Crystal record: MgHfTa2O8 (C2)

The starting structure is that of YNbO4 (C2/c), with Nb replaced by Ta and Y replaced by equal parts of Mg and Hf in one ordered arrangement.

How was it computed?
VASP relaxed the cell in PBE, with PBE PAW potentials (O, Mg, Hf_pv, Ta_pv), a 520 eV cutoff, Gaussian smearing of 0.02 eV. That geometry also served for the hybrid HSE06@PBE (GPAW). A copy was also relaxed with the machine-learned potential SevenNet-l3i5.

Computing times, on virtual CPUs of a shared server
Method | k-points | One run
PBE (VASP) | 5×5×7 | not given
HSE06@PBE (GPAW) | 3×3×4 | 4.8 min on 8 CPUs
SevenNet-l3i5 | n/a | under 1 s on 1 CPU
One run is the wall time to compute the 12-atom cell from scratch, at fixed geometry with those k-points, plus any analysis of its bands, orbitals and charges, which differs between methods.

The HSE06@PBE k-mesh misses a band edge, which was reached by a step of 0.12 eV along the PBE bands.

What does the calculation predict?
Method | Band gap (eV) | Formation energy (eV/atom) | Volume per atom (Å³)
PBE | 3.84 | −2.983 | 11.26
HSE06@PBE | 5.72 | n/a | n/a
SevenNet-l3i5 | n/a | −2.973 | 11.33

In PBE the gap is indirect; the valence edge is mainly O p; the conduction edge is mainly Ta d.

What is known of its stability?
At 0 K, SevenNet-l3i5 finds almost no stiffness against one strain.

Where are the atoms?
data_MgHfTa2O8
_symmetry_space_group_name_H-M 'C2'
_symmetry_Int_Tables_number 5
_cell_length_a 6.804
_cell_length_b 10.796
_cell_length_c 4.942
_cell_angle_alpha 90
_cell_angle_beta 131.91
_cell_angle_gamma 90
loop_
_atom_site_label
_atom_site_fract_x
_atom_site_fract_y
_atom_site_fract_z
O1 0.2411 0.5407 0.0005
O2 0.2529 0.4665 0.5
O3 0.3139 0.2083 0.5648
O4 0.3294 0.7895 0.0899
Mg1 0 0.8562 0
Hf1 0 0.1354 0.5
Ta1 0 0.3967 0
Ta2 0 0.6016 0.5